Relaxed structures: Sr2HfTiO6

In Sr2HfTiO6, every Ti atom was replaced by Zr, Sn or Pb. Each began in the structure of Sr2HfTiO6, and the atoms and the lattice relaxed within its symmetry.

Sr2HfTiO6 (Amm2), unstable to distortion according to a learned potential, relaxed in LDA (VASP):
{"group": "Amm2", "cell": {"a": 7.858, "b": 5.644, "c": 5.681}, "sites": [["Hf", "2b", 0.5, 0, 0.5057], ["O", "4c", 0.2398, 0, 0.5226], ["O", "4d", 0, 0.2467, 0.2614], ["O", "4e", 0.5, 0.243, 0.768], ["Sr", "4c", 0.239, 0, 0.9844], ["Ti", "2a", 0, 0, 0.4792]]}

Sr2HfZrO6 (Amm2), unstable to distortion according to a learned potential, relaxed in LDA (VASP):
{"group": "Amm2", "cell": {"a": 8.156, "b": 5.764, "c": 5.81}, "sites": [["Hf", "2b", 0.5, 0, 0.4978], ["O", "4c", 0.2517, 0, 0.5225], ["O", "4d", 0, 0.2375, 0.7722], ["O", "4e", 0.5, 0.243, 0.7631], ["Sr", "4c", 0.2519, 0, 0.9721], ["Zr", "2a", 0, 0, 0.5004]]}

Sr2HfSnO6 (P4/mmm), unstable to distortion according to a learned potential, relaxed in LDA (VASP):
{"group": "P4/mmm", "cell": {"a": 4.056, "c": 8.054}, "sites": [["Hf", "1d", 0.5, 0.5, 0.5], ["O", "2e", 0, 0.5, 0.5], ["O", "2f", 0, 0.5, 0], ["O", "2h", 0.5, 0.5, 0.2489], ["Sn", "1c", 0.5, 0.5, 0], ["Sr", "2g", 0, 0, 0.2477]]}

Sr2HfPbO6 (Amm2), unstable to distortion according to a learned potential, relaxed in LDA (VASP):
{"group": "Amm2", "cell": {"a": 8.247, "b": 5.844, "c": 5.858}, "sites": [["Hf", "2b", 0.5, 0, 0.4925], ["O", "4c", 0.257, 0, 0.5178], ["O", "4d", 0, 0.2213, 0.7891], ["O", "4e", 0.5, 0.2425, 0.7596], ["Pb", "2a", 0, 0, 0.5029], ["Sr", "4c", 0.2565, 0, 0.9648]]}

Sr2HfPbO6 (Amm2), held on the lattice of Sr2HfTiO6, relaxed in LDA (VASP):
{"group": "Amm2", "cell": {"a": 7.858, "b": 5.644, "c": 5.681}, "sites": [["Hf", "2b", 0.5, 0, 0.5051], ["O", "4c", 0.2549, 0, 0.5432], ["O", "4d", 0, 0.2243, 0.228], ["O", "4e", 0.5, 0.2393, 0.248], ["Pb", "2a", 0, 0, 0.5047], ["Sr", "4c", 0.2535, 0, 0.0048]]}
